Tetragonal HfSc2MnRu2 from first principles

HfSc2MnRu2 was derived from Sc3MnRu2 (P4/mmm) by replacing 33.3% of the Sc by Hf in an ordered pattern.

PBEsol: plane-wave DFT (VASP), gave the structure
MACE-MPA-0: machine-learned potential, relaxed for itself
r2SCAN: meta-GGA DFT (VASP), at the PBEsol geometry
vdW-DF2: plane-wave DFT (VASP), at the PBEsol geometry

Computing times, on virtual CPUs of a shared Intel Xeon server
Method | k-points | One run
PBEsol (VASP) | 7×7×7 | not given
vdW-DF2 (VASP) | 7×7×7 | not given
r2SCAN (VASP) | 7×7×7 | not given
MACE-MPA-0 | n/a | under 1 s on 1 CPU
PBEsol+DMFT (w2dynamics) | 8×8×8 | 21 min on 8 CPUs
One run is the wall time to compute the 12-atom cell from scratch, at fixed geometry with those k-points, plus any analysis of its bands, orbitals and charges, which differs between methods. DMFT's k-points and times are for primitive cells, which can have fewer atoms, and one run covers its bands and all the iterations of its loop.

The formation energy's elemental references include antiferromagnetic fcc Mn. vdW-DF2 is the second nonlocal van der Waals functional, made for molecules. The density of states is a broadened average over interpolated bands, and can be 20% or more from the value at the Fermi level itself. Bulk HfSc2MnRu2 was computed with parallel spins. At its relaxed geometry under PBEsol, one antiparallel start ends about 155 meV per magnetic atom higher, and no other order was tried.

Property | Method and value
Formation energy (eV/atom) | PBEsol gives −0.410, MACE-MPA-0 gives −0.452
Spin moment per atom (μB) | PBEsol gives 0.37, r2SCAN gives 0.48, vdW-DF2 gives 0.29
Volume per atom (Å³) | PBEsol gives 16.11, MACE-MPA-0 gives 16.86
Bulk modulus (GPa) | MACE-MPA-0 gives 97
Density of states within 0.4 eV of E_F (states/eV per atom) | PBEsol gives 0.76, r2SCAN gives 0.58, vdW-DF2 gives 0.81

It has no band gap in PBEsol. Dynamical mean-field theory (PBEsol+DMFT in w2dynamics; U = 6 eV and J = 0.76 eV on Mn d; U = 4.7 eV and J = 0.62 eV on Ru d) describes the paramagnet at 600 K. Such results depend on U and J. The paramagnet is a metal whose carriers scatter strongly off the large moments of Mn, so no mass enhancement is given. It has unscreened d moments of up to 2.5 μB.

At 0 K, MACE-MPA-0 finds no imaginary vibration in a supercell of 48 atoms.

The crystal is tetragonal (I4/mmm). Its primitive cell in extended XYZ format, in Å:
12
Lattice="-3.1821 3.1821 0 -3.1821 -3.1821 0 3.1821 0 9.5454" pbc="T T T"
Sc 0 0 0
Sc -3.182 0 0
Sc -3.182 0 3.141
Sc 0 0 6.404
Hf 0 0 3.132
Hf -3.182 0 6.413
Mn -1.591 -1.591 4.773
Mn -1.591 1.591 4.773
Ru -1.591 -1.591 1.641
Ru -1.591 1.591 1.641
Ru -1.591 -1.591 7.904
Ru -1.591 1.591 7.904